Relaxed structures: SrCaRu2O6

In SrCaRu2O6, every Ru atom was replaced by Zr, Nb or Ta. Each began in the structure of SrCaRu2O6, and the atoms and the lattice relaxed within its symmetry.

SrCaRu2O6 (I-42m), spin-polarized, unstable to distortion according to a learned potential, relaxed in PBEsol (VASP):
{"group": "I-42m", "cell": {"a": 5.427, "c": 7.869}, "sites": [["Ca", "2b", 0, 0, 0.5], ["O", "4c", 0, 0.5, 0], ["O", "8i", 0.1907, 0.1907, 0.2611], ["Ru", "4d", 0, 0.5, 0.25], ["Sr", "2a", 0, 0, 0]]}

SrCaZr2O6 (I-42m), unstable to distortion according to a learned potential, relaxed in PBEsol (VASP):
{"group": "I-42m", "cell": {"a": 5.677, "c": 8.287}, "sites": [["Ca", "2b", 0, 0, 0.5], ["O", "4c", 0, 0.5, 0], ["O", "8i", 0.1802, 0.1802, 0.2631], ["Sr", "2a", 0, 0, 0], ["Zr", "4d", 0, 0.5, 0.25]]}

SrCaTa2O6 (I-42m), relaxed in PBEsol (VASP):
{"group": "I-42m", "cell": {"a": 5.595, "c": 8.065}, "sites": [["Ca", "2b", 0, 0, 0.5], ["O", "4c", 0, 0.5, 0], ["O", "8i", 0.2015, 0.2015, 0.2565], ["Sr", "2a", 0, 0, 0], ["Ta", "4d", 0, 0.5, 0.25]]}

SrCaTa2O6 (I-42m), held on the lattice of SrCaRu2O6, relaxed in PBEsol (VASP):
{"group": "I-42m", "cell": {"a": 5.427, "c": 7.869}, "sites": [["Ca", "2b", 0, 0, 0.5], ["O", "4c", 0, 0.5, 0], ["O", "8i", 0.1897, 0.1897, 0.2586], ["Sr", "2a", 0, 0, 0], ["Ta", "4d", 0, 0.5, 0.25]]}
